Relaxed structures: ZrAs

The crystal structure of ZrAs was changed from P63/mmc to R3m, NiAs type or wurtzite. The composition was held, and the atoms and the lattice relaxed within each structure's symmetry.

ZrAs (P63/mmc), started as P63/mmc, relaxed in LDA (GPAW):
{"group": "P6_3/mmc", "cell": {"a": 3.753, "c": 12.719}, "sites": [["As", "2a", 0, 0, 0], ["As", "2c", "1/3", "2/3", 0.25], ["Zr", "4f", "1/3", "2/3", 0.6164]]}

ZrAs (P63/mmc), started as P63/mmc, relaxed in MS1 (VASP):
{"group": "P6_3/mmc", "cell": {"a": 3.815, "c": 12.898}, "sites": [["As", "2a", 0, 0, 0], ["As", "2c", "1/3", "2/3", 0.25], ["Zr", "4f", "1/3", "2/3", 0.6161]]}

ZrAs (R3m), relaxed in PBEsol (our DFT code):
{"group": "R3m", "cell": {"a": 3.74, "c": 19.675}, "sites": [["As", "3a", 0, 0, 0.4207], ["As", "3a", 0, 0, 0.5889], ["Zr", "3a", 0, 0, 0.1767], ["Zr", "3a", 0, 0, 0.9998]]}

ZrAs (R3m), relaxed in LDA (GPAW):
{"group": "R3m", "cell": {"a": 3.71, "c": 19.525}, "sites": [["As", "3a", 0, 0, 0.4207], ["As", "3a", 0, 0, 0.5889], ["Zr", "3a", 0, 0, 0.1766], ["Zr", "3a", 0, 0, 0.9999]]}

ZrAs (R3m), relaxed in MS1 (VASP):
{"group": "R3m", "cell": {"a": 3.775, "c": 19.754}, "sites": [["As", "3a", 0, 0, 0.4207], ["As", "3a", 0, 0, 0.5889], ["Zr", "3a", 0, 0, 0.1768], ["Zr", "3a", 0, 0, 0.9996]]}

ZrAs (P63/mmc), started as NiAs type, relaxed in PBEsol (our DFT code):
{"group": "P6_3/mmc", "cell": {"a": 3.758, "c": 6.628}, "sites": [["As", "2c", "1/3", "2/3", 0.25], ["Zr", "2a", 0, 0, 0]]}

ZrAs (P63/mmc), started as NiAs type, relaxed in LDA (GPAW):
{"group": "P6_3/mmc", "cell": {"a": 3.724, "c": 6.59}, "sites": [["As", "2c", "1/3", "2/3", 0.25], ["Zr", "2a", 0, 0, 0]]}

ZrAs (P63/mmc), started as NiAs type, relaxed in r2SCAN (our DFT code):
{"group": "P6_3/mmc", "cell": {"a": 3.835, "c": 6.582}, "sites": [["As", "2c", "1/3", "2/3", 0.25], ["Zr", "2a", 0, 0, 0]]}

ZrAs (P63/mmc), started as NiAs type, relaxed in MS1 (VASP):
{"group": "P6_3/mmc", "cell": {"a": 3.806, "c": 6.63}, "sites": [["As", "2c", "1/3", "2/3", 0.25], ["Zr", "2a", 0, 0, 0]]}

ZrAs (P63mc), unstable to distortion according to a learned potential, relaxed in PBEsol (our DFT code):
{"group": "P6_3mc", "cell": {"a": 3.92, "c": 7.795}, "sites": [["As", "2b", "1/3", "2/3", 0.355], ["Zr", "2b", "1/3", "2/3", 0.021]]}

ZrAs (P63mc), unstable to distortion according to a learned potential, relaxed in LDA (GPAW):
{"group": "P6_3mc", "cell": {"a": 3.876, "c": 7.749}, "sites": [["As", "2b", "1/3", "2/3", 0.3545], ["Zr", "2b", "1/3", "2/3", 0.0215]]}
